LaTeF (P4/nmm)

This crystal was built from LaSF (P4/nmm) by replacing S by Te.

Method
Structure relaxed by PBEsol in the program VASP. Also run on that structure: all-electron revPBE (FLEUR). Relaxed separately: the machine-learned potential PET-MAD-S 1.6.

Computing times, on virtual CPUs of a shared server
Method | k-points | One run
PBEsol (VASP) | 7×7×4 | not given
revPBE (FLEUR) | 7×7×4 | 3.9 min on 1 CPU
PET-MAD-S 1.6 | n/a | under 1 s on 1 CPU
One run is the wall time to compute the 6-atom cell from scratch, at fixed geometry with those k-points, plus any analysis of its bands, orbitals and charges, which differs between methods.

Spin-orbit coupling is left out of the properties listed below, though the crystal holds Te.

Structure
The crystal is tetragonal, P4/nmm (No. 129, origin choice 1), with a = 4.252 Å, c = 7.524 Å. Its sites are F 2a (0, 0, 0); Te 2c (0, 1/2, 0.357); La 2c (1/2, 0, 0.197).

Properties
Property | Method and value
Band gap (eV) | PBEsol gives 0.45, revPBE gives 0.57
Formation energy (eV/atom) | PBEsol gives −2.733, PET-MAD-S 1.6 gives −3.066
Volume per atom (Å³) | PBEsol gives 22.67, PET-MAD-S 1.6 gives 23.81
Bulk modulus (GPa) | PBEsol gives 76, PET-MAD-S 1.6 gives 71
Harmonic-mean electron mass (m_e) | PBEsol gives 0.406, revPBE gives 0.426
Harmonic-mean hole mass (m_e) | PBEsol gives 0.38, revPBE gives 0.40
Shear modulus (GPa) | PBEsol gives 38, PET-MAD-S 1.6 gives 30
Highest TO phonon at Γ (cm⁻¹) | PBEsol gives 262, PET-MAD-S 1.6 gives 258

In PBEsol the gap is direct; the valence edge is mainly Te p; the conduction edge is mainly La d. rSCAN in the program GPAW has no result, as it didn't converge within the allowed steps. G0W0@PBE in the program ABINIT has no result, as it failed a test of convergence.

Stability
At 0 K, PBEsol finds no imaginary vibration at the zone centre.